Relaxed structures: GeSiO4

In GeSiO4, a fraction x of the Ge atoms was replaced by Zr. Every composition used one cell of 18 atoms with 3 of these sites, and the atoms and the lattice relaxed.

ZrGe2Si3O12 (P1), relaxed in PBEsol:
18
Lattice="5.6328 -0.0358 -0.0677 -0.0327 5.172 0.1726 -0.1018 0.3024 8.7468" pbc="T T T"
Si 0.027 2.39 0.186
O 4.526 3.366 0.717
O 0.622 1.407 1.347
O 3.234 0.231 1.63
Si 3.854 3.928 2.079
Ge 2.056 1.311 2.344
O 2.685 2.916 2.599
O 5.046 4.005 3.19
O 1.533 0.717 3.919
Ge -0.07 5.172 4.475
O 4.389 1.162 4.569
O 0.155 4.259 5.967
O 2.689 3.448 6.12
Zr 3.547 1.715 6.268
Si 1.518 4.272 6.891
O 2.102 0.6 6.956
O 4.856 1.778 7.704
O 1.151 3.57 8.312

Zr2GeSi3O12 (P2), relaxed in PBEsol:
{"group": "P2", "cell": {"a": 5.595, "b": 5.613, "c": 8.743, "beta": 99.7}, "sites": [["Ge", "1b", 0, 0.0002, 0.5], ["O", "2e", 0.023, 0.8235, 0.6669], ["O", "2e", 0.1267, 0.3236, 0.1452], ["O", "2e", 0.2058, 0.6572, 0.9453], ["O", "2e", 0.2656, 0.1684, 0.4951], ["O", "2e", 0.4175, 0.5463, 0.7044], ["O", "2e", 0.4423, 0.9915, 0.8091], ["Si", "1a", 0, 0.4855, 0], ["Si", "2e", 0.2772, 0.753, 0.7842], ["Zr", "2e", 0.414, 0.2437, 0.2972]]}

ZrSiO4 (P2), relaxed in r2SCAN:
{"group": "P2", "cell": {"a": 5.594, "b": 5.792, "c": 9.48, "beta": 99.39}, "sites": [["O", "2e", 0.0475, 0.3451, 0.1423], ["O", "2e", 0.1569, 0.818, 0.6595], ["O", "2e", 0.2155, 0.1957, 0.4054], ["O", "2e", 0.2439, 0.6593, 0.9899], ["O", "2e", 0.395, 0.0248, 0.1854], ["O", "2e", 0.4814, 0.4601, 0.267], ["Si", "1a", 0, 0.5053, 0], ["Si", "2e", 0.287, 0.2521, 0.2513], ["Zr", "1b", 0, 0.0061, 0.5], ["Zr", "2e", 0.4121, 0.7392, 0.8158]]}
